Relaxed structures: Cs2MgH2F2

A uniaxial stress strained Cs2MgH2F2 along [001]. Positive strain is tensile. Indices refer to the conventional cell of the ordered crystal (I4/mmm). The atoms and the rest of the lattice relaxed, so that the only stress is the imposed one.

Cs2MgH2F2 (I4/mmm), relaxed in PBEsol (VASP):
{"group": "I4/mmm", "cell": {"a": 4.208, "c": 14.621}, "sites": [["Cs", "4e", 0, 0, 0.3529], ["F", "4c", 0, 0.5, 0], ["H", "4e", 0, 0, 0.1335], ["Mg", "2a", 0, 0, 0]]}

Cs2MgH2F2 (I4/mmm), -3% uniaxial strain along [001], relaxed in PBEsol (VASP):
{"group": "I4/mmm", "cell": {"a": 4.231, "c": 14.182}, "sites": [["Cs", "4e", 0, 0, 0.3515], ["F", "4c", 0, 0.5, 0], ["H", "4e", 0, 0, 0.1359], ["Mg", "2a", 0, 0, 0]]}

Cs2MgH2F2 (I4/mmm), -1.5% uniaxial strain along [001], relaxed in PBEsol (VASP):
{"group": "I4/mmm", "cell": {"a": 4.219, "c": 14.401}, "sites": [["Cs", "4e", 0, 0, 0.3521], ["F", "4c", 0, 0.5, 0], ["H", "4e", 0, 0, 0.1348], ["Mg", "2a", 0, 0, 0]]}

Cs2MgH2F2 (I4/mmm), +1.5% uniaxial strain along [001], relaxed in PBEsol (VASP):
{"group": "I4/mmm", "cell": {"a": 4.2, "c": 14.84}, "sites": [["Cs", "4e", 0, 0, 0.354], ["F", "4c", 0, 0.5, 0], ["H", "4e", 0, 0, 0.1321], ["Mg", "2a", 0, 0, 0]]}

Cs2MgH2F2 (I4/mmm), +3% uniaxial strain along [001], relaxed in PBEsol (VASP):
{"group": "I4/mmm", "cell": {"a": 4.194, "c": 15.059}, "sites": [["Cs", "4e", 0, 0, 0.3553], ["F", "4c", 0, 0.5, 0], ["H", "4e", 0, 0, 0.1306], ["Mg", "2a", 0, 0, 0]]}

Cs2MgH2F2 (I4/mmm), +3% uniaxial strain along [001], other dimensions held, relaxed in PBEsol (VASP):
{"group": "I4/mmm", "cell": {"a": 4.208, "c": 15.059}, "sites": [["Cs", "4e", 0, 0, 0.3558], ["F", "4c", 0, 0.5, 0], ["H", "4e", 0, 0, 0.1305], ["Mg", "2a", 0, 0, 0]]}
